Relaxed structures: BiInS3

In BiInS3, every In atom was replaced by Al, Sc or Ga. Each began in the structure of BiInS3, and the atoms and the lattice relaxed within its symmetry.

BiScS3 (P21/m), relaxed in r2SCAN (VASP):
{"group": "P2_1/m", "cell": {"a": 6.463, "b": 3.829, "c": 10.495, "beta": 96.54}, "sites": [["Bi", "2e", 0.0717, 0.25, 0.6639], ["S", "2e", 0.1015, 0.25, 0.1409], ["S", "2e", 0.2564, 0.75, 0.546], ["S", "2e", 0.3833, 0.25, 0.8707], ["Sc", "2e", 0.2478, 0.75, 0.0066]]}

BiScS3 (P21/m), relaxed in PBEsol (VASP):
{"group": "P2_1/m", "cell": {"a": 6.369, "b": 3.794, "c": 10.227, "beta": 94.12}, "sites": [["Bi", "2e", 0.0753, 0.25, 0.6612], ["S", "2e", 0.0948, 0.25, 0.1427], ["S", "2e", 0.262, 0.75, 0.5315], ["S", "2e", 0.3932, 0.25, 0.8666], ["Sc", "2e", 0.2504, 0.75, 0.0038]]}

BiScS3 (P21/m), held on the lattice of BiInS3, relaxed in r2SCAN (VASP):
{"group": "P2_1/m", "cell": {"a": 6.6, "b": 3.902, "c": 9.985, "beta": 90.09}, "sites": [["Bi", "2e", 0.0986, 0.75, 0.3455], ["S", "2e", 0.0748, 0.75, 0.8569], ["S", "2e", 0.2494, 0.25, 0.5002], ["S", "2e", 0.4073, 0.75, 0.1347], ["Sc", "2e", 0.2543, 0.25, 0.9962]]}

BiScS3 (P21/m), held on the lattice of BiInS3, relaxed in PBEsol (VASP):
{"group": "P2_1/m", "cell": {"a": 6.546, "b": 3.876, "c": 9.816, "beta": 91.08}, "sites": [["Bi", "2e", 0.1017, 0.75, 0.3469], ["S", "2e", 0.0707, 0.75, 0.8557], ["S", "2e", 0.2521, 0.25, 0.5086], ["S", "2e", 0.4103, 0.75, 0.1356], ["Sc", "2e", 0.2553, 0.25, 0.9965]]}
